Relaxed structures: Li4NbO4

In Li4NbO4, every Nb atom was replaced by Sn or W. Each began in the structure of Li4NbO4, and the atoms and the lattice relaxed within its symmetry.

Li4WO4 (I4/m), relaxed in PBEsol (VASP):
{"group": "I4/m", "cell": {"a": 7.681, "c": 3.125}, "sites": [["Li", "8h", 0.1547, 0.3297, 0], ["O", "8h", 0.0784, 0.7624, 0], ["W", "2a", 0, 0, 0]]}
